Relaxed structures: Ti8C3N2

One point defect at a time was put into Ti8C3N2: C vacancy (site 1 of 2); C-on-N antisite; Ti vacancy (next to 2 C and 1 N). The perfect cell has 26 atoms. Its lattice was held, and the atoms relaxed.

Ti8C3N2 (C2/m), relaxed in r2SCAN+rVV10:
{"group": "C2/m", "cell": {"a": 10.461, "b": 6.043, "c": 5.236, "beta": 110.12}, "sites": [["C", "2a", 0, 0, 0], ["C", "4h", 0, 0.2523, 0.5], ["N", "4i", 0.2485, 0.5, 0.4928], ["Ti", "4i", 0.1211, 0, 0.7424], ["Ti", "4i", 0.1253, 0.5, 0.7287], ["Ti", "8j", 0.125, 0.2415, 0.2646]]}

A neutral C vacancy (site 1 of 2) in Ti8C3N2 (C2/m), 26-atom cell, relaxed in r2SCAN:
{"group": "C2/m", "cell": {"a": 12.017, "b": 6.056, "c": 10.482, "beta": 124.88}, "sites": [["C", "2d", 0, 0.5, 0.5], ["C", "8j", 0.2451, 0.2509, 0.2468], ["N", "4i", 0.2466, 0, 0.4982], ["N", "4i", 0.2467, 0.5, 0.9978], ["Ti", "4i", 0.1272, 0, 0.2558], ["Ti", "4i", 0.1328, 0.5, 0.7504], ["Ti", "4i", 0.1333, 0.5, 0.2589], ["Ti", "4i", 0.1365, 0, 0.7609], ["Ti", "8j", 0.1333, 0.2478, 0.0032], ["Ti", "8j", 0.1337, 0.2592, 0.51]]}

A neutral C vacancy (site 1 of 2) in Ti8C3N2 (C2/m), 26-atom cell, relaxed in PBEsol:
{"group": "C2/m", "cell": {"a": 11.929, "b": 6.014, "c": 10.408, "beta": 124.96}, "sites": [["C", "2c", 0, 0, 0.5], ["C", "8j", 0.0018, 0.2508, 0.2466], ["N", "4i", 0.2485, 0.5, 0.5021], ["N", "4i", 0.2491, 0.5, 0.0015], ["Ti", "4i", 0.1178, 0, 0.7507], ["Ti", "4i", 0.1237, 0.5, 0.7596], ["Ti", "4i", 0.1263, 0.5, 0.2585], ["Ti", "4i", 0.1283, 0, 0.2553], ["Ti", "8j", 0.1241, 0.2411, 0.4904], ["Ti", "8j", 0.1302, 0.2485, 0.9973]]}

A neutral C vacancy (site 1 of 2) in Ti8C3N2 (C2/m), 26-atom cell, relaxed in r2SCAN+rVV10:
{"group": "C2/m", "cell": {"a": 11.989, "b": 6.043, "c": 10.461, "beta": 124.89}, "sites": [["C", "2d", 0, 0.5, 0.5], ["C", "8j", 0.245, 0.2509, 0.2468], ["N", "4i", 0.2467, 0, 0.4983], ["N", "4i", 0.2469, 0.5, 0.9979], ["Ti", "4i", 0.1268, 0, 0.2556], ["Ti", "4i", 0.1326, 0.5, 0.2584], ["Ti", "4i", 0.1327, 0.5, 0.7506], ["Ti", "4i", 0.1359, 0, 0.7605], ["Ti", "8j", 0.1328, 0.248, 0.0029], ["Ti", "8j", 0.1335, 0.2588, 0.5097]]}

A neutral C-on-N antisite in Ti8C3N2 (C2/m), 26-atom cell, relaxed in r2SCAN:
26
Lattice="0 -6.0557 0 -3.4342 3.0278 -4.9303 7.0483 3.0278 -4.9256" pbc="T T T"
Ti 1.886 0 -8.586
Ti 4.443 1.469 -8.552
Ti 4.443 4.586 -8.552
Ti 1.808 3.028 -8.517
C 2.702 1.534 -7.391
N 0.094 3.028 -7.357
C 2.702 4.522 -7.391
C 5.337 0 -7.341
Ti 3.612 3.028 -6.276
Ti 0.97 -1.459 -6.236
Ti 3.52 0 -6.193
Ti 0.97 1.459 -6.236
C -3.429 -3.028 -4.927
C 1.797 0 -4.927
Ti 0.078 0 -3.653
Ti 0.018 -3.028 -3.593
Ti 2.642 -1.458 -3.623
Ti 2.642 1.458 -3.623
C 0.911 -4.531 -2.464
N 3.519 -3.028 -2.502
C 0.911 -1.525 -2.464
N -1.718 0 -2.502
Ti 1.804 -3.028 -1.35
Ti -0.826 -4.602 -1.302
Ti -0.826 -1.454 -1.302
Ti 1.733 0 -1.269

A neutral C-on-N antisite in Ti8C3N2 (C2/m), 26-atom cell, relaxed in PBEsol:
26
Lattice="0 -6.0139 0 -3.4129 3.007 -4.8913 6.996 3.007 -4.8807" pbc="T T T"
Ti 1.868 0 -8.514
Ti 4.41 1.463 -8.48
Ti 1.793 3.007 -8.455
Ti 4.41 4.551 -8.48
C 5.295 0 -7.277
C 2.68 1.522 -7.329
N 0.088 3.007 -7.295
C 2.68 4.492 -7.329
Ti 0.958 -1.45 -6.185
Ti 0.958 1.45 -6.185
Ti 3.581 3.007 -6.213
Ti 3.492 0 -6.138
C -3.407 -3.007 -4.887
C 1.781 0 -4.885
Ti 0.018 -3.007 -3.574
Ti 2.623 -1.449 -3.59
Ti 0.074 0 -3.623
Ti 2.623 1.449 -3.59
N 3.494 -3.007 -2.481
N -1.707 0 -2.482
C 0.901 -4.5 -2.443
C 0.901 -1.514 -2.443
Ti -0.824 -4.569 -1.29
Ti 1.788 -3.007 -1.329
Ti -0.824 -1.445 -1.29
Ti 1.72 0 -1.256

A neutral C-on-N antisite in Ti8C3N2 (C2/m), 26-atom cell, relaxed in r2SCAN+rVV10:
26
Lattice="0 -6.0429 0 -3.4271 3.0215 -4.9183 7.0338 3.0215 -4.9136" pbc="T T T"
Ti 1.879 0 -8.566
Ti 4.435 1.469 -8.533
Ti 1.804 3.021 -8.503
Ti 4.435 4.574 -8.533
C 2.696 1.531 -7.373
C 2.696 4.512 -7.373
C 5.326 0 -7.325
N 0.094 3.021 -7.341
Ti 3.604 3.021 -6.254
Ti 0.967 -1.459 -6.218
Ti 3.515 0 -6.176
Ti 0.967 1.459 -6.218
C -3.422 -3.021 -4.915
C 1.793 0 -4.915
Ti 0.019 -3.021 -3.59
Ti 2.637 -1.458 -3.617
Ti 0.075 0 -3.646
Ti 2.637 1.458 -3.617
C 0.909 -4.521 -2.458
N 3.512 -3.021 -2.495
C 0.909 -1.522 -2.458
N -1.715 0 -2.494
Ti -0.826 -4.59 -1.296
Ti 1.8 -3.021 -1.34
Ti -0.826 -1.453 -1.296
Ti 1.732 0 -1.264

A neutral Ti vacancy (next to 2 C and 1 N) in Ti8C3N2 (C2/m), 26-atom cell, relaxed in r2SCAN:
25
Lattice="0 -6.0557 0 -3.4342 3.0278 -4.9303 7.0483 3.0278 -4.9256" pbc="T T T"
Ti 1.895 0 -8.607
Ti 4.475 1.431 -8.511
Ti 1.814 3.028 -8.517
Ti 4.475 4.625 -8.511
C 2.714 1.527 -7.399
C 2.714 4.529 -7.399
N 5.262 0 -7.284
N 0.086 3.028 -7.339
Ti 0.977 -1.441 -6.255
Ti 0.977 1.441 -6.255
Ti 3.609 3.028 -6.273
Ti 3.5 0 -6.166
C -3.395 -3.028 -4.929
C 1.763 0 -4.919
Ti 2.617 -1.453 -3.619
Ti 0.087 0 -3.647
Ti 2.617 1.453 -3.619
N 3.492 -3.028 -2.523
C 0.93 -1.478 -2.462
N -1.69 0 -2.512
C 0.93 1.478 -2.462
Ti 1.745 -3.028 -1.403
Ti -0.802 -4.568 -1.341
Ti -0.802 -1.488 -1.341
Ti 1.749 0 -1.239

A neutral Ti vacancy (next to 2 C and 1 N) in Ti8C3N2 (C2/m), 26-atom cell, relaxed in PBEsol:
25
Lattice="0 -6.0139 0 -3.4129 3.007 -4.8913 6.996 3.007 -4.8807" pbc="T T T"
Ti 1.874 0 -8.53
Ti 1.798 3.007 -8.452
Ti 4.447 1.421 -8.439
Ti 4.447 4.593 -8.439
C 2.692 1.516 -7.333
N 0.081 3.007 -7.281
C 2.692 4.498 -7.333
N 5.232 0 -7.227
Ti 0.96 -1.433 -6.2
Ti 0.96 1.433 -6.2
Ti 3.584 3.007 -6.214
Ti 3.474 0 -6.112
C 1.756 0 -4.878
C -3.379 3.007 -4.891
Ti 2.599 -1.447 -3.586
Ti 0.082 0 -3.621
Ti 2.599 1.447 -3.586
N 3.47 -3.007 -2.499
C 0.914 -1.479 -2.451
N -1.682 0 -2.488
C 0.914 1.479 -2.451
Ti 1.729 -3.007 -1.383
Ti -0.802 -4.537 -1.326
Ti -0.802 -1.476 -1.326
Ti 1.733 0 -1.231

A neutral Ti vacancy (next to 2 C and 1 N) in Ti8C3N2 (C2/m), 26-atom cell, relaxed in r2SCAN+rVV10:
25
Lattice="0 -6.0429 0 -3.4271 3.0215 -4.9183 7.0338 3.0215 -4.9136" pbc="T T T"
Ti 1.888 0 -8.587
Ti 4.468 1.43 -8.494
Ti 1.81 3.021 -8.502
Ti 4.468 4.613 -8.494
C 2.709 1.524 -7.381
C 2.709 4.519 -7.381
N 5.254 0 -7.27
N 0.086 3.021 -7.323
Ti 3.601 3.021 -6.253
Ti 0.974 -1.441 -6.236
Ti 0.974 1.441 -6.236
Ti 3.495 0 -6.149
C -3.389 -3.021 -4.917
C 1.761 0 -4.907
Ti 2.612 -1.454 -3.613
Ti 0.084 0 -3.641
Ti 2.612 1.454 -3.613
N 3.486 -3.021 -2.515
C 0.926 -1.478 -2.459
N -1.687 0 -2.504
C 0.926 1.478 -2.459
Ti 1.742 -3.021 -1.393
Ti -0.802 -4.556 -1.335
Ti -0.802 -1.487 -1.335
Ti 1.748 0 -1.235
